Sc2Ba2CuO6 (I4/mmm)

This crystal was modelled from Tl2Ba2CuO6 (I4/mmm) by replacing Tl by Sc.

Method
PBE: plane-wave DFT (Quantum ESPRESSO), gave the structure
MACE-MPA-0: machine-learned potential, relaxed for itself

Computing times, on virtual CPUs of a shared server
Method | k-points | One run
PBE (Quantum ESPRESSO) | 7×7×7 | 2.4 min on 8 CPUs
r2SCAN (VASP) | 7×7×7 | not given
MACE-MPA-0 | n/a | under 1 s on 1 CPU
One run is the wall time to compute the 11-atom cell from scratch, at fixed geometry with those k-points, plus any analysis of its bands, orbitals and charges, which differs between methods.

A machine-learned potential finds that this structure, once disturbed, distorts and gains at least 187 meV per atom. The density of states is a broadened average over interpolated bands, and can be 20% or more from the value at the Fermi level itself.

Properties
Property | PBE | MACE-MPA-0
Formation energy (eV/atom) | −2.375 | −2.512
Volume per atom (Å³) | 15.13 | 15.27
Density of states within 0.4 eV of E_F (states/eV per atom) | 0.11 | n/a

It has no band gap in PBE, and the states at the Fermi level are mainly Sc d, O p and Cu d.

Stability
At 0 K, MACE-MPA-0 finds it unstable, with imaginary vibration at the zone centre (down to 270i cm⁻¹).

Structure
data_Sc2Ba2CuO6
_symmetry_space_group_name_H-M 'I4/mmm'
_symmetry_Int_Tables_number 139
_cell_length_a 3.678
_cell_length_b 3.678
_cell_length_c 24.603
_cell_angle_alpha 90
_cell_angle_beta 90
_cell_angle_gamma 90
loop_
_atom_site_label
_atom_site_fract_x
_atom_site_fract_y
_atom_site_fract_z
O1 0 0 0.211
O2 0 0 0.3732
O3 0 0.5 0
Cu1 0 0 0.5
Ba1 0 0 0.0836
Sc1 0 0 0.2969